Relaxed structures: KSrLaWO6

In KSrLaWO6, every K atom was replaced by Na, Rb or Tl. Each began in the structure of KSrLaWO6, and the atoms and the lattice relaxed within its symmetry.

KSrLaWO6 (F-43m), unstable to distortion according to a learned potential, relaxed in PBE (VASP):
{"group": "F-43m", "cell": {"a": 8.605}, "sites": [["K", "4d", 0.25, 0.25, 0.75], ["La", "4a", 0, 0, 0], ["O", "24f", 0, 0, 0.2745], ["Sr", "4c", 0.25, 0.25, 0.25], ["W", "4b", 0, 0, 0.5]]}

NaSrLaWO6 (F-43m), unstable to distortion according to a learned potential, relaxed in PBE (VASP):
{"group": "F-43m", "cell": {"a": 8.569}, "sites": [["La", "4a", 0, 0, 0], ["Na", "4d", 0.25, 0.25, 0.75], ["O", "24f", 0, 0, 0.2741], ["Sr", "4c", 0.25, 0.25, 0.25], ["W", "4b", 0, 0, 0.5]]}

TlSrLaWO6 (F-43m), held on the lattice of KSrLaWO6, relaxed in PBE (VASP):
{"group": "F-43m", "cell": {"a": 8.605}, "sites": [["La", "4a", 0, 0, 0], ["O", "24f", 0, 0, 0.2747], ["Sr", "4c", 0.25, 0.25, 0.25], ["Tl", "4d", 0.25, 0.25, 0.75], ["W", "4b", 0, 0, 0.5]]}
